Relaxed structures: AlBAs2

Films of AlBAs2 with (11-20) faces were cut to different thicknesses. Each has the bulk's composition, and bare surfaces. Indices refer to the conventional cell of the ordered crystal (R3m). On the cubic axes of the simpler crystal in which B and Al aren't told apart, (11-20) is of the type {110}. The in-plane lattice was held at the bulk's, and all atoms relaxed.

The (11-20) surface of AlBAs2 (R3m), 5.6 Å film, relaxed in PBE:
12
Lattice="6.5983 -0.0002 0 -2.0918 6.0857 0 0 0 16.7153" pbc="T T F"
As 5.223 0.593 6.104
As 1.352 3.954 6.564
Al -0.887 2.896 6.773
B 1.446 5.99 7.056
Al 6.332 0.206 8.358
As 2.261 0.936 8.358
B 2.198 3.127 8.358
As 4.153 3.856 8.358
B 1.446 5.99 9.66
Al -0.887 2.896 9.942
As 1.352 3.954 10.151
As 5.223 0.593 10.612

The (11-20) surface of AlBAs2 (R3m), 13.0 Å film, relaxed in PBE:
28
Lattice="6.5983 -0.0002 0 -2.0918 6.0857 0 0 0 24.1458" pbc="T T F"
As 5.177 0.523 6.004
As 1.349 3.91 6.727
Al -0.871 2.781 6.791
B 1.462 5.985 7.11
Al 6.502 0.069 8.1
As 4.196 3.777 8.289
As 2.315 0.877 8.482
B 2.249 3.094 8.518
As 5.316 0.726 10.128
Al -1.033 3.119 10.176
B 3.326 0.043 10.285
As 1.324 3.894 10.293
Al 0.001 0.069 12.073
As 2.372 0.864 12.073
B 2.283 3.111 12.073
As 4.26 3.776 12.073
B 3.326 0.043 13.861
As 1.324 3.894 13.853
As 5.316 0.726 14.018
Al -1.033 3.119 13.969
B 2.249 3.094 15.628
As 2.315 0.877 15.664
As 4.196 3.777 15.857
Al 6.502 0.069 16.046
B 1.462 5.985 17.036
Al -0.871 2.781 17.355
As 1.349 3.91 17.419
As 5.177 0.523 18.142

The (11-20) surface of AlBAs2 (R3m), 16.7 Å film, relaxed in PBE:
36
Lattice="6.5983 -0.0002 0 -2.0918 6.0857 0 0 0 27.8611" pbc="T T F"
As 5.149 0.502 5.996
Al -0.887 2.755 6.797
As 1.333 3.894 6.767
B 1.45 5.974 7.132
Al 6.495 0.054 8.079
As 4.187 3.766 8.287
As 2.307 0.865 8.512
B 2.245 3.083 8.555
As 5.313 0.718 10.099
Al -1.029 3.107 10.163
B 3.33 0.036 10.32
As 1.324 3.886 10.34
Al 0.02 0.057 12.016
As 2.382 0.857 12.122
B 2.297 3.103 12.13
As 4.273 3.77 12.056
B 3.353 0.054 13.931
As 5.335 0.727 13.931
Al -1.009 3.098 13.931
As 1.344 3.898 13.931
As 2.382 0.857 15.739
B 2.297 3.103 15.731
Al 0.02 0.057 15.845
As 4.273 3.77 15.805
B 3.33 0.036 17.541
As 1.324 3.886 17.522
Al -1.029 3.107 17.699
As 5.313 0.718 17.763
As 2.307 0.865 19.349
B 2.245 3.083 19.307
As 4.187 3.766 19.574
Al 6.495 0.054 19.782
B 1.45 5.974 20.729
Al -0.887 2.755 21.064
As 1.333 3.894 21.094
As 5.149 0.502 21.865
